Relaxed structures: Sb2SSe2

In Sb2SSe2, every Sb atom was replaced by Ga or In. Each began in the structure of Sb2SSe2, and the atoms and the lattice relaxed within its symmetry.

Sb2SSe2 (R3m), relaxed in rVV10:
{"group": "R3m", "cell": {"a": 4.075, "c": 28.347}, "sites": [["S", "3a", 0, 0, 0.8196], ["Sb", "3a", 0, 0, 0.0057], ["Sb", "3a", 0, 0, 0.2022], ["Se", "3a", 0, 0, 0.3949], ["Se", "3a", 0, 0, 0.6032]]}

Ga2SSe2 (R3m), unstable to distortion according to a learned potential, relaxed in rVV10:
{"group": "R3m", "cell": {"a": 3.734, "c": 26.899}, "sites": [["Ga", "3a", 0, 0, 0.0055], ["Ga", "3a", 0, 0, 0.2023], ["S", "3a", 0, 0, 0.8274], ["Se", "3a", 0, 0, 0.3865], ["Se", "3a", 0, 0, 0.6038]]}

In2SSe2 (R3m), unstable to distortion according to a learned potential, relaxed in rVV10:
{"group": "R3m", "cell": {"a": 3.996, "c": 27.384}, "sites": [["In", "3a", 0, 0, 0.0067], ["In", "3a", 0, 0, 0.201], ["S", "3a", 0, 0, 0.8238], ["Se", "3a", 0, 0, 0.3905], ["Se", "3a", 0, 0, 0.6036]]}

In2SSe2 (R3m), held on the lattice of Sb2SSe2, relaxed in r2SCAN+D3(BJ):
{"group": "R3m", "cell": {"a": 3.978, "c": 28.552}, "sites": [["In", "3a", 0, 0, 0.0027], ["In", "3a", 0, 0, 0.2051], ["S", "3a", 0, 0, 0.8317], ["Se", "3a", 0, 0, 0.3823], ["Se", "3a", 0, 0, 0.6038]]}

In2SSe2 (R3m), held on the lattice of Sb2SSe2, relaxed in rVV10:
{"group": "R3m", "cell": {"a": 4.076, "c": 28.285}, "sites": [["In", "3a", 0, 0, 0.005], ["In", "3a", 0, 0, 0.2027], ["S", "3a", 0, 0, 0.8279], ["Se", "3a", 0, 0, 0.3863], ["Se", "3a", 0, 0, 0.6036]]}
